Relaxed structures: RaN2

In RaN2, every Ra atom was replaced by Sr or Ba. Each began in the structure of RaN2, and the atoms and the lattice relaxed within its symmetry.

RaN2 (C2/c), relaxed in r2SCAN+SOC (our DFT code):
{"group": "C2/c", "cell": {"a": 7.331, "b": 4.533, "c": 7.531, "beta": 105.14}, "sites": [["N", "8f", 0.2036, 0.3508, 0.9565], ["Ra", "4e", 0, 0.2056, 0.25]]}

RaN2 (C2/c), relaxed in r2SCAN-L (VASP):
{"group": "C2/c", "cell": {"a": 7.337, "b": 4.524, "c": 7.514, "beta": 105.1}, "sites": [["N", "8f", 0.2032, 0.3524, 0.9561], ["Ra", "4e", 0, 0.2032, 0.25]]}

RaN2 (C2/c), relaxed in HSEsol (our DFT code):
{"group": "C2/c", "cell": {"a": 7.242, "b": 4.486, "c": 7.406, "beta": 104.99}, "sites": [["N", "8f", 0.2033, 0.3498, 0.9566], ["Ra", "4e", 0, 0.2078, 0.25]]}

RaN2 (C2/c), relaxed in HSE06 (our DFT code):
{"group": "C2/c", "cell": {"a": 7.345, "b": 4.551, "c": 7.497, "beta": 104.88}, "sites": [["N", "8f", 0.2037, 0.3478, 0.9563], ["Ra", "4e", 0, 0.2138, 0.25]]}

SrN2 (C2/c), relaxed in r2SCAN (our DFT code):
{"group": "C2/c", "cell": {"a": 6.661, "b": 4.141, "c": 6.85, "beta": 104.23}, "sites": [["N", "8f", 0.2004, 0.3605, 0.9499], ["Sr", "4e", 0, 0.2011, 0.25]]}

SrN2 (C2/c), relaxed in PBEsol (our DFT code):
{"group": "C2/c", "cell": {"a": 6.581, "b": 4.1, "c": 6.787, "beta": 104.37}, "sites": [["N", "8f", 0.1998, 0.3623, 0.9499], ["Sr", "4e", 0, 0.1988, 0.25]]}

SrN2 (C2/c), relaxed in r2SCAN+SOC (our DFT code):
{"group": "C2/c", "cell": {"a": 6.66, "b": 4.138, "c": 6.849, "beta": 104.23}, "sites": [["N", "8f", 0.2003, 0.3606, 0.95], ["Sr", "4e", 0, 0.2006, 0.25]]}

SrN2 (C2/c), relaxed in r2SCAN-L (VASP):
{"group": "C2/c", "cell": {"a": 6.662, "b": 4.141, "c": 6.846, "beta": 104.23}, "sites": [["N", "8f", 0.2, 0.362, 0.9494], ["Sr", "4e", 0, 0.1986, 0.25]]}

SrN2 (C2/c), relaxed in HSEsol (our DFT code):
{"group": "C2/c", "cell": {"a": 6.579, "b": 4.097, "c": 6.763, "beta": 104.1}, "sites": [["N", "8f", 0.199, 0.3587, 0.9501], ["Sr", "4e", 0, 0.2039, 0.25]]}

SrN2 (C2/c), relaxed in HSE06 (our DFT code):
{"group": "C2/c", "cell": {"a": 6.68, "b": 4.145, "c": 6.853, "beta": 103.57}, "sites": [["N", "8f", 0.1989, 0.3556, 0.9496], ["Sr", "4e", 0, 0.2117, 0.25]]}

BaN2 (C2/c), relaxed in r2SCAN-L (VASP):
{"group": "C2/c", "cell": {"a": 7.13, "b": 4.395, "c": 7.257, "beta": 104.78}, "sites": [["Ba", "4e", 0, 0.2035, 0.25], ["N", "8f", 0.2024, 0.3549, 0.9544]]}

BaN2 (C2/c), relaxed in HSEsol (our DFT code):
{"group": "C2/c", "cell": {"a": 7.061, "b": 4.362, "c": 7.152, "beta": 104.8}, "sites": [["Ba", "4e", 0, 0.2077, 0.25], ["N", "8f", 0.2026, 0.3523, 0.9549]]}

BaN2 (C2/c), held on the lattice of RaN2, relaxed in r2SCAN (our DFT code):
{"group": "C2/c", "cell": {"a": 7.341, "b": 4.533, "c": 7.534, "beta": 105.1}, "sites": [["Ba", "4e", 0, 0.2206, 0.25], ["N", "8f", 0.2039, 0.3484, 0.9544]]}

BaN2 (C2/c), held on the lattice of RaN2, relaxed in PBEsol (our DFT code):
{"group": "C2/c", "cell": {"a": 7.224, "b": 4.478, "c": 7.442, "beta": 105.09}, "sites": [["Ba", "4e", 0, 0.2193, 0.25], ["N", "8f", 0.2032, 0.3501, 0.9539]]}

BaN2 (C2/c), held on the lattice of RaN2, relaxed in r2SCAN+SOC (our DFT code):
{"group": "C2/c", "cell": {"a": 7.332, "b": 4.532, "c": 7.531, "beta": 105.12}, "sites": [["Ba", "4e", 0, 0.2203, 0.25], ["N", "8f", 0.2039, 0.3485, 0.9544]]}

BaN2 (C2/c), held on the lattice of RaN2, relaxed in r2SCAN-L (VASP):
{"group": "C2/c", "cell": {"a": 7.335, "b": 4.529, "c": 7.513, "beta": 105.08}, "sites": [["Ba", "4e", 0, 0.2196, 0.25], ["N", "8f", 0.2035, 0.3498, 0.9538]]}

BaN2 (C2/c), held on the lattice of RaN2, relaxed in HSEsol (our DFT code):
{"group": "C2/c", "cell": {"a": 7.242, "b": 4.483, "c": 7.41, "beta": 104.91}, "sites": [["Ba", "4e", 0, 0.2244, 0.25], ["N", "8f", 0.2034, 0.3471, 0.9542]]}

BaN2 (C2/c), held on the lattice of RaN2, relaxed in HSE06 (our DFT code):
{"group": "C2/c", "cell": {"a": 7.344, "b": 4.55, "c": 7.498, "beta": 104.83}, "sites": [["Ba", "4e", 0, 0.2317, 0.25], ["N", "8f", 0.2037, 0.3449, 0.9539]]}
